Crystal record: VTaGe2 (R-3m)

VTaGe2 was modelled from VTaSi2 (R-3m; itself made from TaC by substitution) by replacing Si by Ge.

Structure relaxed by PBE in the program GPAW. Also run on that structure: TPSS (VASP). Relaxed separately: the machine-learned potential MACE-MPA-0.

Computing times, on virtual CPUs of a shared server
Method | k-points | One run
PBE (GPAW) | 11×11×11 | 3.8 min on 8 CPUs
TPSS (VASP) | 11×11×11 | not given
MACE-MPA-0 | n/a | under 1 s on 1 CPU
One run is the wall time to compute the 4-atom cell from scratch, at fixed geometry with those k-points, plus any analysis of its bands, orbitals and charges, which differs between methods.

A machine-learned potential finds that this structure, once disturbed, distorts and gains at least 258 meV per atom. The density of states is a broadened average over interpolated bands, and can be 20% or more from the value at the Fermi level itself. The Fermi velocity is from interpolated bands, which at times puts it 10 to 20% too low. The spins were started parallel, and another order may lie lower.

The crystal is trigonal (R-3m). Its primitive cell in POSCAR format:
VTaGe2
1.0
1.836 3.1801 0
-1.836 3.1801 0
0 -2.1201 5.8744
Ge V Ta
2 1 1
Direct
0.7448 0.7448 0.2343
0.2552 0.2552 0.7657
0 0 0
0.5 0.5 0.5

Property | PBE | MACE-MPA-0 | TPSS
Formation energy (eV/atom) | 0.097 | 0.046 | n/a
Spin moment per atom (μB) | 0.22 | n/a | 0.29
Volume per atom (Å³) | 17.15 | 16.65 | n/a
Bulk modulus (GPa) | n/a | 135 | n/a
Density of states at E_F (states/eV per atom) | 1.05 | n/a | 1.05
Mean Fermi velocity (10⁵ m/s) | 2.3 | n/a | 2.1

It has no band gap in PBE, and the states at the Fermi level are mainly V d and Ta d.

At 0 K, MACE-MPA-0 finds it unstable, with imaginary vibration in a supercell of 32 atoms (down to 91i cm⁻¹). In PBE it is unstable against its elements.